Relaxed structures: VCoGe

In VCoGe, one Ge atom in 8 was replaced by P or As. All runs used one cell of 24 atoms, in which the atoms and the lattice relaxed.

VCoGe (F-43m), relaxed in BEEF-vdW (VASP):
{"group": "F-43m", "cell": {"a": 5.526}, "sites": [["Co", "4d", 0.25, 0.25, 0.75], ["Ge", "4b", 0, 0, 0.5], ["V", "4a", 0, 0, 0]]}

VCoGe (F-43m), relaxed in r2SCAN+rVV10 (our DFT code):
{"group": "F-43m", "cell": {"a": 5.455}, "sites": [["Co", "4d", 0.25, 0.25, 0.75], ["Ge", "4b", 0, 0, 0.5], ["V", "4a", 0, 0, 0]]}

P substituting for Ge in VCoGe (F-43m), 1 in 8, spin-polarized, relaxed in r2SCAN (our DFT code):
{"group": "F-43m", "cell": {"a": 10.905}, "sites": [["Co", "16e", 0.125, 0.125, 0.125], ["Co", "16e", 0.1298, 0.1298, 0.6298], ["Ge", "4c", 0.25, 0.25, 0.25], ["Ge", "24f", 0, 0, 0.2507], ["P", "4d", 0.25, 0.25, 0.75], ["V", "4a", 0, 0, 0], ["V", "4b", 0, 0, 0.5], ["V", "24g", 0.0009, 0.25, 0.75]]}

P substituting for Ge in VCoGe (F-43m), 1 in 8, spin-polarized, relaxed in PBEsol (our DFT code) (doubtful):
{"group": "F-43m", "cell": {"a": 10.856}, "sites": [["Co", "16e", 0.1251, 0.1251, 0.1251], ["Co", "16e", 0.1287, 0.1287, 0.6287], ["Ge", "4c", 0.25, 0.25, 0.25], ["Ge", "24f", 0, 0, 0.2504], ["P", "4d", 0.25, 0.25, 0.75], ["V", "4a", 0, 0, 0], ["V", "4b", 0, 0, 0.5], ["V", "24g", 0.0008, 0.25, 0.75]]}

P substituting for Ge in VCoGe (F-43m), 1 in 8, spin-polarized, relaxed in BEEF-vdW (VASP):
{"group": "F-43m", "cell": {"a": 11.01}, "sites": [["Co", "16e", 0.1251, 0.1251, 0.1251], ["Co", "16e", 0.1291, 0.1291, 0.6291], ["Ge", "4c", 0.25, 0.25, 0.25], ["Ge", "24f", 0, 0, 0.2506], ["P", "4d", 0.25, 0.25, 0.75], ["V", "4a", 0, 0, 0], ["V", "4b", 0, 0, 0.5], ["V", "24g", 0.0009, 0.25, 0.75]]}

P substituting for Ge in VCoGe (F-43m), 1 in 8, spin-polarized, relaxed in r2SCAN+rVV10 (our DFT code):
{"group": "F-43m", "cell": {"a": 10.877}, "sites": [["Co", "16e", 0.125, 0.125, 0.125], ["Co", "16e", 0.1298, 0.1298, 0.6298], ["Ge", "4c", 0.25, 0.25, 0.25], ["Ge", "24f", 0, 0, 0.2508], ["P", "4d", 0.25, 0.25, 0.75], ["V", "4a", 0, 0, 0], ["V", "4b", 0, 0, 0.5], ["V", "24g", 0.0009, 0.25, 0.75]]}

As substituting for Ge in VCoGe (F-43m), 1 in 8, spin-polarized, relaxed in r2SCAN (our DFT code):
{"group": "F-43m", "cell": {"a": 10.938}, "sites": [["As", "4d", 0.25, 0.25, 0.75], ["Co", "16e", 0.1254, 0.1254, 0.1254], ["Co", "16e", 0.1261, 0.1261, 0.6261], ["Ge", "4c", 0.25, 0.25, 0.25], ["Ge", "24f", 0, 0, 0.25], ["V", "4a", 0, 0, 0], ["V", "4b", 0, 0, 0.5], ["V", "24g", 0.0012, 0.25, 0.25]]}

As substituting for Ge in VCoGe (F-43m), 1 in 8, spin-polarized, relaxed in PBEsol (our DFT code):
{"group": "F-43m", "cell": {"a": 10.895}, "sites": [["As", "4d", 0.25, 0.25, 0.75], ["Co", "16e", 0.1253, 0.1253, 0.1253], ["Co", "16e", 0.126, 0.126, 0.626], ["Ge", "4c", 0.25, 0.25, 0.25], ["Ge", "24f", 0, 0, 0.25], ["V", "4a", 0, 0, 0], ["V", "4b", 0, 0, 0.5], ["V", "24g", 0.0011, 0.25, 0.25]]}

As substituting for Ge in VCoGe (F-43m), 1 in 8, spin-polarized, relaxed in BEEF-vdW (VASP):
{"group": "F-43m", "cell": {"a": 11.052}, "sites": [["As", "4d", 0.25, 0.25, 0.75], ["Co", "16e", 0.1253, 0.1253, 0.1253], ["Co", "16e", 0.126, 0.126, 0.626], ["Ge", "4c", 0.25, 0.25, 0.25], ["Ge", "24f", 0, 0, 0.2501], ["V", "4a", 0, 0, 0], ["V", "4b", 0, 0, 0.5], ["V", "24g", 0.0012, 0.25, 0.25]]}

As substituting for Ge in VCoGe (F-43m), 1 in 8, spin-polarized, relaxed in r2SCAN+rVV10 (our DFT code):
{"group": "F-43m", "cell": {"a": 10.91}, "sites": [["As", "4d", 0.25, 0.25, 0.75], ["Co", "16e", 0.1253, 0.1253, 0.1253], ["Co", "16e", 0.1261, 0.1261, 0.6261], ["Ge", "4c", 0.25, 0.25, 0.25], ["Ge", "24f", 0, 0, 0.25], ["V", "4a", 0, 0, 0], ["V", "4b", 0, 0, 0.5], ["V", "24g", 0.0012, 0.25, 0.25]]}
